Orthorhombic TiIr2NbO8 from first principles

TiIr2NbO8 was built from RuIr2NbO8 (Imm2; itself made from IrO2 by substitution) by replacing Ru by Ti.

How was it computed?
We optimised the atoms and lattice with plane-wave PBEsol in VASP, keeping the symmetry. For comparison we relaxed it with the machine-learned potential MACE-MPA-0.

Computing times, on virtual CPUs of a shared server
Method | k-points | One run
PBEsol (VASP) | 7×7×7 | 2.4 min on 2 CPUs
LAK (VASP) | 7×7×7 | 1.9 min on 8 CPUs
MACE-MPA-0 | n/a | under 1 s on 1 CPU
One run is the wall time to compute the 12-atom cell from scratch, at fixed geometry with those k-points, plus any analysis of its bands, orbitals and charges, which differs between methods.

The density of states is a broadened average over interpolated bands, and can be 20% or more from the value at the Fermi level itself. The orbitals' densities at the program's own Fermi level add up to more than the PBEsol density of states. Two such values in three are over 10% too low, and some by half.

What does the calculation predict?
Formation energy (eV/atom): PBEsol gives −1.915
Volume per atom (Å³): PBEsol gives 10.92, MACE-MPA-0 gives 11.36
Density of states within 0.4 eV of E_F (states/eV per atom): PBEsol gives 0.32

It has no band gap in PBEsol, and the states at the Fermi level are mainly Ir d and O p.

What is known of its stability?
At 0 K, MACE-MPA-0 finds a vibration that is very soft or unstable.

Where are the atoms?
data_TiIr2NbO8
_symmetry_space_group_name_H-M 'Imm2'
_symmetry_Int_Tables_number 44
_cell_length_a 6.651
_cell_length_b 6.74
_cell_length_c 5.847
_cell_angle_alpha 90
_cell_angle_beta 90
_cell_angle_gamma 90
loop_
_atom_site_label
_atom_site_fract_x
_atom_site_fract_y
_atom_site_fract_z
O1 0 0.3042 0.0032
O2 0.1971 0 0.7582
O3 0 0.2882 0.4907
O4 0.2043 0 0.2378
Nb1 0 0.5 0.2642
Ti1 0 0 0.0139
Ir1 0.5 0 0.2431
Ir2 0 0 0.4991